Orthorhombic CoCuGa2 from first principles

CoCuGa2 was derived from CoCuGe2 (Pmn21; itself made from NiSi by substitution) by replacing Ge by Ga.

Method
The geometry is from PBE (GPAW, 650 eV cutoff) under symmetry constraints. Values from the machine-learned potential PET-OMat-S follow a separate relaxation.

Computing times, on virtual CPUs of a shared server
Method | k-points | One run
PBE (GPAW) | 11×7×7 | 2.6 min on 4 CPUs
r2SCAN (GPAW) | 11×7×7 | 4.6 min on 8 CPUs
PET-OMat-S | n/a | under 1 s on 1 CPU
One run is the wall time to compute the 8-atom cell from scratch, at fixed geometry with those k-points, plus any analysis of its bands, orbitals and charges, which differs between methods.

The cell's proportions changed by 34% as it relaxed. The density of states is a broadened average over interpolated bands, and can be 20% or more from the value at the Fermi level itself. The properties listed below are for a state with no moment on Co.

Structure
The crystal is orthorhombic (Pmn21). Its primitive cell in extended XYZ format, in Å:
8
Lattice="4.0834 0 0 0 5.1332 0 0 0 5.0894" pbc="T T T"
Co 0 1.545 3.31
Co 2.042 3.588 0.765
Cu 2.042 1.003 1.774
Cu 0 4.13 4.319
Ga 0 4.604 1.856
Ga 2.042 3.034 3.239
Ga 0 2.099 0.694
Ga 2.042 0.53 4.4

Stability
At 0 K, PET-OMat-S finds no imaginary vibration in a supercell of 64 atoms.

Properties
Property | PBE | PET-OMat-S
Formation energy (eV/atom) | −0.118 | −0.121
Volume per atom (Å³) | 13.33 | 13.13
Bulk modulus (GPa) | n/a | 117
Density of states at E_F (states/eV per atom) | 0.51 | n/a

It has no band gap in PBE, and the states at the Fermi level are mainly Co d.